Relaxed structures: Ca2Cu2PAs

In Ca2Cu2PAs, every P atom was replaced by N, Sb or Bi. Each began in the structure of Ca2Cu2PAs, and the atoms and the lattice relaxed within its symmetry.

Ca2Cu2PAs (P-6m2), relaxed in LDA (GPAW):
{"group": "P-6m2", "cell": {"a": 4.021, "c": 7.719}, "sites": [["As", "1d", "1/3", "2/3", 0.5], ["Ca", "2g", 0, 0, 0.2458], ["Cu", "1c", "1/3", "2/3", 0], ["Cu", "1f", "2/3", "1/3", 0.5], ["P", "1e", "2/3", "1/3", 0]]}

Ca2Cu2PAs (P-6m2), relaxed in mBEEF (VASP):
{"group": "P-6m2", "cell": {"a": 4.103, "c": 8.014}, "sites": [["As", "1d", "1/3", "2/3", 0.5], ["Ca", "2g", 0, 0, 0.2459], ["Cu", "1c", "1/3", "2/3", 0], ["Cu", "1f", "2/3", "1/3", 0.5], ["P", "1e", "2/3", "1/3", 0]]}

Ca2Cu2PAs (P-6m2), relaxed in r2SCAN+D3(BJ) (our DFT code):
{"group": "P-6m2", "cell": {"a": 4.065, "c": 7.808}, "sites": [["As", "1d", "1/3", "2/3", 0.5], ["Ca", "2g", 0, 0, 0.2462], ["Cu", "1c", "1/3", "2/3", 0], ["Cu", "1f", "2/3", "1/3", 0.5], ["P", "1e", "2/3", "1/3", 0]]}

Ca2Cu2PAs (P-6m2), relaxed in HISS (our DFT code):
{"group": "P-6m2", "cell": {"a": 4.121, "c": 7.866}, "sites": [["As", "1d", "1/3", "2/3", 0.5], ["Ca", "2g", 0, 0, 0.2461], ["Cu", "1c", "1/3", "2/3", 0], ["Cu", "1f", "2/3", "1/3", 0.5], ["P", "1e", "2/3", "1/3", 0]]}

Ca2Cu2NAs (P-6m2), unstable to distortion according to a learned potential, relaxed in PBEsol (our DFT code):
{"group": "P-6m2", "cell": {"a": 3.889, "c": 7.542}, "sites": [["As", "1d", "1/3", "2/3", 0.5], ["Ca", "2g", 0, 0, 0.2244], ["Cu", "1c", "1/3", "2/3", 0], ["Cu", "1f", "2/3", "1/3", 0.5], ["N", "1e", "2/3", "1/3", 0]]}

Ca2Cu2NAs (P-6m2), unstable to distortion according to a learned potential, relaxed in r2SCAN+D3(BJ) (our DFT code):
{"group": "P-6m2", "cell": {"a": 3.893, "c": 7.494}, "sites": [["As", "1d", "1/3", "2/3", 0.5], ["Ca", "2g", 0, 0, 0.2251], ["Cu", "1c", "1/3", "2/3", 0], ["Cu", "1f", "2/3", "1/3", 0.5], ["N", "1e", "2/3", "1/3", 0]]}

Ca2Cu2NAs (P-6m2), unstable to distortion according to a learned potential, relaxed in HSE06 (our DFT code):
{"group": "P-6m2", "cell": {"a": 3.942, "c": 7.552}, "sites": [["As", "1d", "1/3", "2/3", 0.5], ["Ca", "2g", 0, 0, 0.2264], ["Cu", "1c", "1/3", "2/3", 0], ["Cu", "1f", "2/3", "1/3", 0.5], ["N", "1e", "2/3", "1/3", 0]]}

Ca2Cu2NAs (P-6m2), unstable to distortion according to a learned potential, relaxed in HISS (our DFT code):
{"group": "P-6m2", "cell": {"a": 3.93, "c": 7.505}, "sites": [["As", "1d", "1/3", "2/3", 0.5], ["Ca", "2g", 0, 0, 0.2265], ["Cu", "1c", "1/3", "2/3", 0], ["Cu", "1f", "2/3", "1/3", 0.5], ["N", "1e", "2/3", "1/3", 0]]}

Ca2Cu2SbAs (P-6m2), relaxed in r2SCAN+D3(BJ) (our DFT code):
{"group": "P-6m2", "cell": {"a": 4.285, "c": 7.957}, "sites": [["As", "1d", "1/3", "2/3", 0.5], ["Ca", "2g", 0, 0, 0.2601], ["Cu", "1c", "1/3", "2/3", 0], ["Cu", "1f", "2/3", "1/3", 0.5], ["Sb", "1e", "2/3", "1/3", 0]]}

Ca2Cu2SbAs (P-6m2), relaxed in HSE06 (our DFT code):
{"group": "P-6m2", "cell": {"a": 4.343, "c": 8.056}, "sites": [["As", "1d", "1/3", "2/3", 0.5], ["Ca", "2g", 0, 0, 0.2595], ["Cu", "1c", "1/3", "2/3", 0], ["Cu", "1f", "2/3", "1/3", 0.5], ["Sb", "1e", "2/3", "1/3", 0]]}

Ca2Cu2SbAs (P-6m2), relaxed in HISS (our DFT code):
{"group": "P-6m2", "cell": {"a": 4.335, "c": 8.071}, "sites": [["As", "1d", "1/3", "2/3", 0.5], ["Ca", "2g", 0, 0, 0.2596], ["Cu", "1c", "1/3", "2/3", 0], ["Cu", "1f", "2/3", "1/3", 0.5], ["Sb", "1e", "2/3", "1/3", 0]]}

Ca2Cu2BiAs (P-6m2), relaxed in PBEsol (our DFT code):
{"group": "P-6m2", "cell": {"a": 4.348, "c": 7.966}, "sites": [["As", "1d", "1/3", "2/3", 0.5], ["Bi", "1e", "2/3", "1/3", 0], ["Ca", "2g", 0, 0, 0.2641], ["Cu", "1c", "1/3", "2/3", 0], ["Cu", "1f", "2/3", "1/3", 0.5]]}

Ca2Cu2BiAs (P-6m2), relaxed in LDA (GPAW):
{"group": "P-6m2", "cell": {"a": 4.298, "c": 7.85}, "sites": [["As", "1d", "1/3", "2/3", 0.5], ["Bi", "1e", "2/3", "1/3", 0], ["Ca", "2g", 0, 0, 0.2642], ["Cu", "1c", "1/3", "2/3", 0], ["Cu", "1f", "2/3", "1/3", 0.5]]}

Ca2Cu2BiAs (P-6m2), relaxed in mBEEF (VASP):
{"group": "P-6m2", "cell": {"a": 4.364, "c": 8.234}, "sites": [["As", "1d", "1/3", "2/3", 0.5], ["Bi", "1e", "2/3", "1/3", 0], ["Ca", "2g", 0, 0, 0.2646], ["Cu", "1c", "1/3", "2/3", 0], ["Cu", "1f", "2/3", "1/3", 0.5]]}

Ca2Cu2BiAs (P-6m2), relaxed in r2SCAN+D3(BJ) (our DFT code):
{"group": "P-6m2", "cell": {"a": 4.353, "c": 7.972}, "sites": [["As", "1d", "1/3", "2/3", 0.5], ["Bi", "1e", "2/3", "1/3", 0], ["Ca", "2g", 0, 0, 0.2634], ["Cu", "1c", "1/3", "2/3", 0], ["Cu", "1f", "2/3", "1/3", 0.5]]}

Ca2Cu2BiAs (P-6m2), relaxed in HSE06 (our DFT code):
{"group": "P-6m2", "cell": {"a": 4.41, "c": 8.089}, "sites": [["As", "1d", "1/3", "2/3", 0.5], ["Bi", "1e", "2/3", "1/3", 0], ["Ca", "2g", 0, 0, 0.2627], ["Cu", "1c", "1/3", "2/3", 0], ["Cu", "1f", "2/3", "1/3", 0.5]]}

Ca2Cu2BiAs (P-6m2), relaxed in HISS (our DFT code):
{"group": "P-6m2", "cell": {"a": 4.402, "c": 8.106}, "sites": [["As", "1d", "1/3", "2/3", 0.5], ["Bi", "1e", "2/3", "1/3", 0], ["Ca", "2g", 0, 0, 0.2625], ["Cu", "1c", "1/3", "2/3", 0], ["Cu", "1f", "2/3", "1/3", 0.5]]}
